Relaxed structures: IrNi5

One point defect at a time was put into IrNi5: Ni vacancy (site 3 of 5); Ir vacancy. The perfect cell has 36 atoms. Its lattice was held, and the atoms relaxed.

IrNi5 (Amm2), spin-polarized, relaxed in r2SCAN+rVV10:
{"group": "Amm2", "cell": {"a": 4.09, "b": 2.546, "c": 12.937}, "sites": [["Ir", "2b", 0.5, 0, 0.8851], ["Ni", "2a", 0, 0, 0.0002], ["Ni", "2a", 0, 0, 0.3251], ["Ni", "2a", 0, 0, 0.6606], ["Ni", "2b", 0.5, 0, 0.2159], ["Ni", "2b", 0.5, 0, 0.5549]]}

A neutral Ni vacancy (site 3 of 5) in IrNi5 (Amm2), 36-atom cell, spin-polarized, relaxed in r2SCAN:
{"group": "Imm2", "cell": {"a": 7.661, "b": 8.211, "c": 12.987}, "sites": [["Ir", "4d", 0, 0.248, 0.8831], ["Ir", "8e", 0.1667, 0.2492, 0.3854], ["Ni", "2a", 0, 0, 0.0005], ["Ni", "2a", 0, 0, 0.3255], ["Ni", "2b", 0, 0.5, 0.0006], ["Ni", "2b", 0, 0.5, 0.3259], ["Ni", "2b", 0, 0.5, 0.6604], ["Ni", "4c", 0.1645, 0, 0.5036], ["Ni", "4c", 0.165, 0.5, 0.825], ["Ni", "4c", 0.1663, 0, 0.1607], ["Ni", "4c", 0.1663, 0, 0.8237], ["Ni", "4c", 0.1676, 0.5, 0.5017], ["Ni", "4c", 0.1704, 0.5, 0.1618], ["Ni", "4d", 0, 0.2485, 0.5552], ["Ni", "4d", 0, 0.2516, 0.2158], ["Ni", "8e", 0.1666, 0.2476, 0.7146], ["Ni", "8e", 0.1672, 0.2509, 0.0539]]}

A neutral Ni vacancy (site 3 of 5) in IrNi5 (Amm2), 36-atom cell, spin-polarized, relaxed in PBEsol:
{"group": "Imm2", "cell": {"a": 7.642, "b": 8.16, "c": 12.905}, "sites": [["Ir", "4d", 0, 0.2483, 0.8825], ["Ir", "8e", 0.167, 0.2494, 0.3849], ["Ni", "2a", 0, 0, 0.3275], ["Ni", "2a", 0, 0, 0.9993], ["Ni", "2b", 0, 0.5, 0.3272], ["Ni", "2b", 0, 0.5, 0.6621], ["Ni", "2b", 0, 0.5, 0.9996], ["Ni", "4c", 0.1645, 0, 0.5036], ["Ni", "4c", 0.1658, 0, 0.8245], ["Ni", "4c", 0.1659, 0, 0.1621], ["Ni", "4c", 0.1662, 0.5, 0.8261], ["Ni", "4c", 0.1665, 0.5, 0.1624], ["Ni", "4c", 0.167, 0.5, 0.5005], ["Ni", "4d", 0, 0.2492, 0.5543], ["Ni", "4d", 0, 0.2503, 0.2151], ["Ni", "8e", 0.166, 0.2481, 0.7142], ["Ni", "8e", 0.167, 0.2513, 0.0537]]}

A neutral Ni vacancy (site 3 of 5) in IrNi5 (Amm2), 36-atom cell, spin-polarized, relaxed in r2SCAN+rVV10:
{"group": "Imm2", "cell": {"a": 7.638, "b": 8.181, "c": 12.937}, "sites": [["Ir", "4d", 0, 0.2482, 0.8831], ["Ir", "8e", 0.1668, 0.2492, 0.3853], ["Ni", "2a", 0, 0, 0.0003], ["Ni", "2a", 0, 0, 0.3256], ["Ni", "2b", 0, 0.5, 0.0006], ["Ni", "2b", 0, 0.5, 0.3261], ["Ni", "2b", 0, 0.5, 0.6607], ["Ni", "4c", 0.1643, 0, 0.5038], ["Ni", "4c", 0.1652, 0.5, 0.8249], ["Ni", "4c", 0.166, 0, 0.8237], ["Ni", "4c", 0.1662, 0, 0.1609], ["Ni", "4c", 0.1675, 0.5, 0.5015], ["Ni", "4c", 0.1701, 0.5, 0.162], ["Ni", "4d", 0, 0.2483, 0.5552], ["Ni", "4d", 0, 0.2516, 0.2155], ["Ni", "8e", 0.1663, 0.2474, 0.7144], ["Ni", "8e", 0.1671, 0.2509, 0.054]]}

A neutral Ir vacancy in IrNi5 (Amm2), 36-atom cell, spin-polarized, relaxed in r2SCAN:
{"group": "Imm2", "cell": {"a": 7.661, "b": 8.211, "c": 12.987}, "sites": [["Ir", "2b", 0, 0.5, 0.8846], ["Ir", "4c", 0.1677, 0, 0.3844], ["Ir", "4c", 0.1729, 0.5, 0.3852], ["Ni", "2a", 0, 0, 0.2144], ["Ni", "2a", 0, 0, 0.5547], ["Ni", "2b", 0, 0.5, 0.2155], ["Ni", "2b", 0, 0.5, 0.5547], ["Ni", "4c", 0.1629, 0, 0.7184], ["Ni", "4c", 0.1635, 0, 0.0514], ["Ni", "4c", 0.1655, 0.5, 0.7149], ["Ni", "4c", 0.1662, 0.5, 0.0545], ["Ni", "4d", 0, 0.2445, 0.9986], ["Ni", "4d", 0, 0.249, 0.6623], ["Ni", "4d", 0, 0.2506, 0.3254], ["Ni", "8e", 0.1627, 0.2446, 0.8273], ["Ni", "8e", 0.1656, 0.2492, 0.1614], ["Ni", "8e", 0.1677, 0.2507, 0.4996]]}

A neutral Ir vacancy in IrNi5 (Amm2), 36-atom cell, spin-polarized, relaxed in PBEsol:
{"group": "Imm2", "cell": {"a": 7.642, "b": 8.16, "c": 12.905}, "sites": [["Ir", "2b", 0, 0.5, 0.884], ["Ir", "4c", 0.1675, 0, 0.3836], ["Ir", "4c", 0.1702, 0.5, 0.3844], ["Ni", "2a", 0, 0, 0.2136], ["Ni", "2a", 0, 0, 0.5541], ["Ni", "2b", 0, 0.5, 0.2145], ["Ni", "2b", 0, 0.5, 0.5541], ["Ni", "4c", 0.163, 0, 0.7181], ["Ni", "4c", 0.1634, 0, 0.0497], ["Ni", "4c", 0.1668, 0.5, 0.0538], ["Ni", "4c", 0.167, 0.5, 0.7142], ["Ni", "4d", 0, 0.2455, 0.9989], ["Ni", "4d", 0, 0.2483, 0.6636], ["Ni", "4d", 0, 0.2497, 0.3262], ["Ni", "8e", 0.1631, 0.2448, 0.8288], ["Ni", "8e", 0.1676, 0.2498, 0.1622], ["Ni", "8e", 0.1677, 0.2513, 0.4994]]}

A neutral Ir vacancy in IrNi5 (Amm2), 36-atom cell, spin-polarized, relaxed in r2SCAN+rVV10:
{"group": "Imm2", "cell": {"a": 7.638, "b": 8.181, "c": 12.937}, "sites": [["Ir", "2a", 0, 0, 0.8845], ["Ir", "4c", 0.1677, 0.5, 0.3843], ["Ir", "4c", 0.1731, 0, 0.3851], ["Ni", "2a", 0, 0, 0.2153], ["Ni", "2a", 0, 0, 0.5546], ["Ni", "2b", 0, 0.5, 0.2143], ["Ni", "2b", 0, 0.5, 0.5547], ["Ni", "4c", 0.1625, 0.5, 0.7182], ["Ni", "4c", 0.1633, 0.5, 0.0512], ["Ni", "4c", 0.1659, 0, 0.7146], ["Ni", "4c", 0.1662, 0, 0.0545], ["Ni", "4d", 0, 0.2494, 0.3255], ["Ni", "4d", 0, 0.2509, 0.6625], ["Ni", "4d", 0, 0.256, 0.9984], ["Ni", "8e", 0.1624, 0.2556, 0.8274], ["Ni", "8e", 0.1658, 0.2506, 0.1616], ["Ni", "8e", 0.1676, 0.2493, 0.4998]]}
